Computed properties of Cd2SnSiBi4 (I-42m)

This crystal was derived from Cd2SnSiAs4 (I-42m) by replacing As by Bi.

We optimised the atoms and lattice with plane-wave r2SCAN, keeping the symmetry. For comparison we relaxed it with the hybrid HSE06, PBEsol and the machine-learned potential MACE-MPA-0.

Computing times, on virtual CPUs of a shared AMD EPYC server
Method | k-points | One run
r2SCAN | 9×9×9 | 3.8 min on 1 CPU
PBEsol | 9×9×9 | 2.3 min on 1 CPU
r2SCAN+SOC | 9×9×9 | 2.7 min on 4 CPUs
HSE06 | 9×9×9 | 1.8 min on 16 CPUs
MACE-MPA-0 | n/a | under 1 s on 1 CPU
One run is the wall time to compute the 8-atom cell from scratch, at fixed geometry with those k-points, plus any analysis of its bands, orbitals and charges, which differs between methods.

HSE06 tends to make a metal's bands too wide and its moments too large, so a GGA is often nearer to measurement. The density of states is a broadened average over interpolated bands, and can be 20% or more from the value at the Fermi level itself.

The crystal is tetragonal (I-42m). Its primitive cell in POSCAR format:
Cd2SnSiBi4
1.0
-3.281 6.6782 -3.281
3.281 6.6782 3.281
3.281 -6.6782 -3.281
Si Bi Cd Sn
1 4 2 1
Direct
0.5 0.5 0
0.1438 0.6085 0
0.3915 0.3915 0.5352
0.6085 0.1438 0
0.8562 0.8562 0.4648
0.25 0.75 0.5
0.75 0.25 0.5
0 0 0

At 0 K, r2SCAN finds no imaginary vibration at the zone centre, though MACE-MPA-0 finds a vibration that is very soft or unstable. In r2SCAN it is unstable against its elements.

Property | r2SCAN | HSE06 | PBEsol | MACE-MPA-0
Formation energy (eV/atom) | 0.159 | 0.149 | 0.211 | 0.168
Volume per atom (Å³) | 35.95 | 35.78 | 35.25 | 37.03
Bulk modulus (GPa) | n/a | n/a | 39 | 30
Density of states at E_F (states/eV per atom) | 0.22 | 0.14 | 0.27 | n/a
Shear modulus (GPa) | n/a | n/a | 9 | 6
Debye temperature from elasticity (K) | n/a | n/a | 118 | 93
Highest phonon at Γ (cm⁻¹) | 296 | n/a | 293 | 260

It has no band gap in r2SCAN, and the states at the Fermi level are mainly Bi p. It has none in HSE06 either.